Relaxed structures: Pt2Si

In Pt2Si at 20 GPa, every Si atom was replaced by Ge, In or Sn. Each began in the structure of Pt2Si, and the atoms and the lattice relaxed at 20 GPa within its symmetry.

Pt2Si (P63/mmc), at 20 GPa, relaxed in r2SCAN (VASP):
{"group": "P6_3/mmc", "cell": {"a": 4.062, "c": 5.716}, "sites": [["Pt", "2a", 0, 0, 0], ["Pt", "2c", "1/3", "2/3", 0.25], ["Si", "2d", "1/3", "2/3", 0.75]]}

Pt2Ge (P63/mmc), at 20 GPa, relaxed in r2SCAN (VASP) (doubtful):
{"group": "P6_3/mmc", "cell": {"a": 4.223, "c": 5.516}, "sites": [["Ge", "2d", "1/3", "2/3", 0.75], ["Pt", "2a", 0, 0, 0], ["Pt", "2c", "1/3", "2/3", 0.25]]}

Pt2Ge (P63/mmc), at 20 GPa, relaxed in PBEsol (GPAW):
{"group": "P6_3/mmc", "cell": {"a": 4.22, "c": 5.451}, "sites": [["Ge", "2d", "1/3", "2/3", 0.75], ["Pt", "2a", 0, 0, 0], ["Pt", "2c", "1/3", "2/3", 0.25]]}

Pt2Ge (P63/mmc), at 20 GPa, relaxed in LDA (SIESTA):
{"group": "P6_3/mmc", "cell": {"a": 4.22, "c": 5.408}, "sites": [["Ge", "2d", "1/3", "2/3", 0.75], ["Pt", "2a", 0, 0, 0], ["Pt", "2c", "1/3", "2/3", 0.25]]}

Pt2In (P63/mmc), at 20 GPa, relaxed in r2SCAN (VASP):
{"group": "P6_3/mmc", "cell": {"a": 4.438, "c": 5.486}, "sites": [["In", "2d", "1/3", "2/3", 0.75], ["Pt", "2a", 0, 0, 0], ["Pt", "2c", "1/3", "2/3", 0.25]]}

Pt2In (P63/mmc), at 20 GPa, relaxed in PBEsol (GPAW):
{"group": "P6_3/mmc", "cell": {"a": 4.411, "c": 5.446}, "sites": [["In", "2d", "1/3", "2/3", 0.75], ["Pt", "2a", 0, 0, 0], ["Pt", "2c", "1/3", "2/3", 0.25]]}

Pt2In (P63/mmc), at 20 GPa, relaxed in LDA (SIESTA):
{"group": "P6_3/mmc", "cell": {"a": 4.398, "c": 5.424}, "sites": [["In", "2d", "1/3", "2/3", 0.75], ["Pt", "2a", 0, 0, 0], ["Pt", "2c", "1/3", "2/3", 0.25]]}

Pt2Sn (P63/mmc), at 20 GPa, relaxed in r2SCAN (VASP):
{"group": "P6_3/mmc", "cell": {"a": 4.45, "c": 5.515}, "sites": [["Pt", "2a", 0, 0, 0], ["Pt", "2c", "1/3", "2/3", 0.25], ["Sn", "2d", "1/3", "2/3", 0.75]]}

Pt2Sn (P63/mmc), at 20 GPa, relaxed in PBEsol (GPAW):
{"group": "P6_3/mmc", "cell": {"a": 4.426, "c": 5.479}, "sites": [["Pt", "2a", 0, 0, 0], ["Pt", "2c", "1/3", "2/3", 0.25], ["Sn", "2d", "1/3", "2/3", 0.75]]}

Pt2Sn (P63/mmc), at 20 GPa, relaxed in LDA (SIESTA):
{"group": "P6_3/mmc", "cell": {"a": 4.42, "c": 5.453}, "sites": [["Pt", "2a", 0, 0, 0], ["Pt", "2c", "1/3", "2/3", 0.25], ["Sn", "2d", "1/3", "2/3", 0.75]]}
